Orthorhombic Mg3Cr2O7 from first principles

The starting structure is that of Ca3Mn2O7 (Cmcm), with Mn replaced by Cr, and Ca replaced by Mg.

Method
VASP relaxed the atoms and the lattice in PBE+U, with PBE PAW potentials (O, Mg, Cr_pv), a 520 eV cutoff, Gaussian smearing of 0.05 eV, U = 3.7 eV on Cr d and 5×5×4 k-points along the computed cell's own vectors. r2SCAN was run once at that geometry, with no U, from the same starting spins. Its potential for Cr has the 3p shell in the core. The spins are collinear and spin–orbit coupling is left out, so no moment has an orbital part. An atom's moment is the part within a sphere round it, so the atoms' moments needn't add up to the cell's. In a test, such moments on V to Ni lay typically 0.2 to 0.4 μB from measured ordered moments. In a test, a search of spin orders like the one below ended with antiparallel spins for three in four known antiferromagnets, and with parallel ones for seven in eight ferromagnets.

Computing times, on virtual CPUs of a shared server
Method | k-points | Work | Runs | Total CPU time
PBE+U (VASP) | 5×5×4 | 1 cell of 24 atoms, relaxed | 4 | 2.4 h
r2SCAN (VASP) | 5×5×4 | 1 cell of 24 atoms, fixed geometry | 1 | 1.9 h
A total includes any relaxation, mostly from another method's geometry, and further runs for band edges, spin states, other properties or references, whose cells and meshes can differ.

A machine-learned potential finds that the relaxed structure, once disturbed, distorts and gains about 59 meV per atom or more. The PBE+U formation energy is against the pure elements, each relaxed by the same method but with no U on Cr. It includes the fitted corrections of Wang et al. (2021) that the Materials Project uses: −0.687 eV for each O and −1.999 eV for each Cr. In a test on known compounds, such values lay typically 0.05 eV per atom from measured enthalpies, and over 0.18 in one case of ten. It doesn't show whether the crystal is stable against other compounds.

Results
Property | Method and value
Net spin moment of the 24-atom cell | PBE+U gives 8.00 μB, r2SCAN gives 8.00 μB
Formation energy | PBE+U gives −2.458 eV/atom
Volume | PBE+U gives 10.30 Å³ per atom

In PBE+U the state given has parallel spins, and a gap at the computed k-points. Its spins started with sizes of 4 μB on Cr. The crystal was first relaxed from a start with parallel spins, and two other patterns of signs were then tried at that geometry. The first state is the one given. The nearest other had antiparallel spins that cancel, and lay 2 meV per atom of Cr above it. So small a difference leaves the true order open. The relaxation kept the symmetry of the atoms and their starting spins. Any distortions of under 0.02 Å were then averaged out.

Structure
The crystal is orthorhombic (Cmcm). Its 24-atom cell in fractional coordinates:
a, b, c = 9.282, 9.282, 5.406 Å; α, β, γ = 90°, 90°, 32.07°
O 0.8121 0.5877 0.75
O 0.4123 0.1879 0.75
O 0.1879 0.4123 0.25
O 0.5877 0.8121 0.25
O 0.5711 0.5711 0.5
O 0.4289 0.4289 0
O 0.4289 0.4289 0.5
O 0.5711 0.5711 0
O 0.1386 0.1386 0.5
O 0.8614 0.8614 0
O 0.0986 0.9014 0.25
O 0.9014 0.0986 0.75
O 0.1386 0.1386 0
O 0.8614 0.8614 0.5
Mg 0.7003 0.2997 0.25
Mg 0.2997 0.7003 0.75
Mg 0.5778 0.034 0.25
Mg 0.966 0.4222 0.25
Mg 0.034 0.5778 0.75
Mg 0.4222 0.966 0.75
Cr 0.352 0.8531 0.25
Cr 0.1469 0.648 0.25
Cr 0.648 0.1469 0.75
Cr 0.8531 0.352 0.75

Spin moments in μB, in the same order of atoms:
PBE+U: −0.10 −0.10 −0.10 −0.10 −0.05 −0.05 −0.05 −0.05 −0.02 −0.02 −0.13 −0.13 −0.02 −0.02 0.01 0.01 0.01 0.01 0.01 0.01 2.21 2.21 2.21 2.21
r2SCAN: −0.10 −0.10 −0.10 −0.10 −0.06 −0.06 −0.06 −0.06 0.00 0.00 −0.16 −0.16 0.00 0.00 0.01 0.01 0.01 0.01 0.01 0.01 2.19 2.19 2.19 2.19